Relaxed structures: C4H9NO4Se

Biaxial strain was applied to C4H9NO4Se in the (001) plane. Positive strain is tensile. The atoms and the rest of the lattice relaxed, so that the only stress is the imposed one.

C4H9NO4Se (Pc), relaxed in r2SCAN+D3(BJ):
{"group": "Pc", "cell": {"a": 7.123, "b": 4.849, "c": 12.027, "beta": 117.8}, "sites": [["C", "2a", 0.1683, 0.3222, 0.2757], ["C", "2a", 0.5807, 0.3334, 0.9761], ["C", "2a", 0.7637, 0.4878, 0.4902], ["C", "2a", 0.9911, 0.4912, 0.7676], ["H", "2a", 0.0552, 0.3632, 0.852], ["H", "2a", 0.2749, 0.1423, 0.5203], ["H", "2a", 0.3096, 0.3117, 0.6513], ["H", "2a", 0.3333, 0.0381, 0.1528], ["H", "2a", 0.4069, 0.0289, 0.8768], ["H", "2a", 0.5136, 0.1672, 0.6402], ["H", "2a", 0.7084, 0.3606, 0.4058], ["H", "2a", 0.8638, 0.3826, 0.2665], ["H", "2a", 0.8938, 0.3842, 0.9961], ["N", "2a", 0.3566, 0.1446, 0.6171], ["O", "2a", 0.2129, 0.1271, 0.3549], ["O", "2a", 0.259, 0.3611, 0.21], ["O", "2a", 0.4792, 0.3652, 0.0331], ["O", "2a", 0.5423, 0.1383, 0.8915], ["Se", "2a", 0.8719, 0.2292, 0.6294]]}

C4H9NO4Se (Pc), -0.8% biaxial strain in the (001) plane, relaxed in r2SCAN+D3(BJ):
{"group": "Pc", "cell": {"a": 7.062, "b": 4.811, "c": 12.084, "beta": 117.37}, "sites": [["C", "2a", 0.1676, 0.3225, 0.2763], ["C", "2a", 0.5812, 0.334, 0.9756], ["C", "2a", 0.7671, 0.487, 0.4912], ["C", "2a", 0.9874, 0.4903, 0.7666], ["H", "2a", 0.0487, 0.3607, 0.85], ["H", "2a", 0.274, 0.1418, 0.5213], ["H", "2a", 0.3105, 0.3132, 0.6516], ["H", "2a", 0.3338, 0.0393, 0.1531], ["H", "2a", 0.4069, 0.0289, 0.8766], ["H", "2a", 0.5144, 0.1667, 0.6386], ["H", "2a", 0.7147, 0.3584, 0.4078], ["H", "2a", 0.8583, 0.3822, 0.2643], ["H", "2a", 0.8985, 0.3834, 0.9981], ["N", "2a", 0.3569, 0.1444, 0.617], ["O", "2a", 0.2114, 0.1272, 0.3554], ["O", "2a", 0.2612, 0.3613, 0.2117], ["O", "2a", 0.477, 0.366, 0.0316], ["O", "2a", 0.5436, 0.1385, 0.8913], ["Se", "2a", 0.8719, 0.2269, 0.6293]]}

C4H9NO4Se (Pc), -0.8% biaxial strain in the (001) plane, relaxed in rVV10:
{"group": "Pc", "cell": {"a": 7.072, "b": 4.853, "c": 12.08, "beta": 116.78}, "sites": [["C", "2a", 0.1658, 0.3254, 0.2766], ["C", "2a", 0.5825, 0.3373, 0.9749], ["C", "2a", 0.7682, 0.4834, 0.4903], ["C", "2a", 0.9868, 0.4869, 0.7688], ["H", "2a", 0.0482, 0.3558, 0.8519], ["H", "2a", 0.2726, 0.1373, 0.5203], ["H", "2a", 0.3092, 0.3074, 0.6519], ["H", "2a", 0.3325, 0.0461, 0.1527], ["H", "2a", 0.4106, 0.0294, 0.8766], ["H", "2a", 0.5143, 0.1612, 0.6376], ["H", "2a", 0.7177, 0.3532, 0.4073], ["H", "2a", 0.8569, 0.3874, 0.2672], ["H", "2a", 0.9014, 0.389, 0.9977], ["N", "2a", 0.3559, 0.1386, 0.6165], ["O", "2a", 0.2084, 0.1263, 0.3545], ["O", "2a", 0.2607, 0.3662, 0.2112], ["O", "2a", 0.4744, 0.3709, 0.0298], ["O", "2a", 0.5484, 0.137, 0.8916], ["Se", "2a", 0.8706, 0.2213, 0.6299]]}

C4H9NO4Se (Pc), +0.8% biaxial strain in the (001) plane, relaxed in rVV10:
{"group": "Pc", "cell": {"a": 7.187, "b": 4.931, "c": 11.975, "beta": 117.75}, "sites": [["C", "2a", 0.1673, 0.3246, 0.275], ["C", "2a", 0.5816, 0.3366, 0.9761], ["C", "2a", 0.7612, 0.4834, 0.4883], ["C", "2a", 0.9948, 0.4882, 0.771], ["H", "2a", 0.0631, 0.3605, 0.856], ["H", "2a", 0.274, 0.14, 0.5182], ["H", "2a", 0.3068, 0.3065, 0.651], ["H", "2a", 0.3309, 0.0416, 0.1518], ["H", "2a", 0.411, 0.03, 0.8773], ["H", "2a", 0.5125, 0.1641, 0.641], ["H", "2a", 0.7036, 0.3557, 0.4035], ["H", "2a", 0.8684, 0.3894, 0.2721], ["H", "2a", 0.8919, 0.3933, 0.9935], ["N", "2a", 0.3549, 0.141, 0.6165], ["O", "2a", 0.2118, 0.1263, 0.3533], ["O", "2a", 0.2558, 0.3647, 0.2069], ["O", "2a", 0.4788, 0.3688, 0.0331], ["O", "2a", 0.5462, 0.1374, 0.8923], ["Se", "2a", 0.8706, 0.2251, 0.6305]]}

C4H9NO4Se (Pc), +1.6% biaxial strain in the (001) plane, relaxed in rVV10:
{"group": "Pc", "cell": {"a": 7.243, "b": 4.97, "c": 11.93, "beta": 118.26}, "sites": [["C", "2a", 0.168, 0.3242, 0.2742], ["C", "2a", 0.5814, 0.3364, 0.9767], ["C", "2a", 0.7577, 0.4829, 0.4873], ["C", "2a", 0.9987, 0.4891, 0.7722], ["H", "2a", 0.0702, 0.3632, 0.8581], ["H", "2a", 0.2746, 0.1418, 0.5172], ["H", "2a", 0.3057, 0.3062, 0.6505], ["H", "2a", 0.3291, 0.0394, 0.151], ["H", "2a", 0.4117, 0.0302, 0.8776], ["H", "2a", 0.5116, 0.1644, 0.643], ["H", "2a", 0.6963, 0.356, 0.4017], ["H", "2a", 0.8741, 0.3898, 0.2745], ["H", "2a", 0.8871, 0.3963, 0.9911], ["N", "2a", 0.3541, 0.1421, 0.6164], ["O", "2a", 0.2138, 0.1264, 0.3526], ["O", "2a", 0.2531, 0.3642, 0.2047], ["O", "2a", 0.4812, 0.3677, 0.0348], ["O", "2a", 0.5457, 0.1376, 0.8929], ["Se", "2a", 0.8709, 0.2269, 0.6309]]}

C4H9NO4Se (Pc), +1.6% biaxial strain in the (001) plane, other dimensions held, relaxed in r2SCAN+D3(BJ):
{"group": "Pc", "cell": {"a": 7.234, "b": 4.927, "c": 12.069, "beta": 118.17}, "sites": [["C", "2a", 0.1697, 0.3186, 0.274], ["C", "2a", 0.5808, 0.3304, 0.9778], ["C", "2a", 0.7599, 0.4919, 0.4906], ["C", "2a", 0.9969, 0.4969, 0.7685], ["H", "2a", 0.0641, 0.3707, 0.8529], ["H", "2a", 0.2765, 0.1493, 0.519], ["H", "2a", 0.3049, 0.317, 0.6484], ["H", "2a", 0.3298, 0.0273, 0.1509], ["H", "2a", 0.4083, 0.0303, 0.8775], ["H", "2a", 0.5098, 0.176, 0.642], ["H", "2a", 0.7021, 0.3657, 0.4064], ["H", "2a", 0.8734, 0.3789, 0.2698], ["H", "2a", 0.8871, 0.3831, 0.9947], ["N", "2a", 0.354, 0.1526, 0.6159], ["O", "2a", 0.2186, 0.1293, 0.355], ["O", "2a", 0.2528, 0.354, 0.2052], ["O", "2a", 0.4841, 0.3585, 0.0365], ["O", "2a", 0.5403, 0.1406, 0.8919], ["Se", "2a", 0.8718, 0.2386, 0.6304]]}

C4H9NO4Se (Pc), +1.6% biaxial strain in the (001) plane, other dimensions held, relaxed in rVV10:
{"group": "Pc", "cell": {"a": 7.245, "b": 4.97, "c": 12.064, "beta": 117.64}, "sites": [["C", "2a", 0.1678, 0.3213, 0.2742], ["C", "2a", 0.5819, 0.3332, 0.977], ["C", "2a", 0.7606, 0.4885, 0.4895], ["C", "2a", 0.9968, 0.4931, 0.7708], ["H", "2a", 0.0649, 0.3651, 0.8547], ["H", "2a", 0.2749, 0.1445, 0.518], ["H", "2a", 0.3041, 0.311, 0.6489], ["H", "2a", 0.329, 0.0343, 0.1506], ["H", "2a", 0.4116, 0.0305, 0.8775], ["H", "2a", 0.5098, 0.1703, 0.6409], ["H", "2a", 0.7041, 0.3609, 0.4057], ["H", "2a", 0.8727, 0.3851, 0.2733], ["H", "2a", 0.8898, 0.3888, 0.9942], ["N", "2a", 0.3533, 0.1467, 0.6155], ["O", "2a", 0.2147, 0.1274, 0.3535], ["O", "2a", 0.2527, 0.3591, 0.2048], ["O", "2a", 0.4809, 0.3635, 0.0344], ["O", "2a", 0.5454, 0.138, 0.8926], ["Se", "2a", 0.8702, 0.2329, 0.631]]}
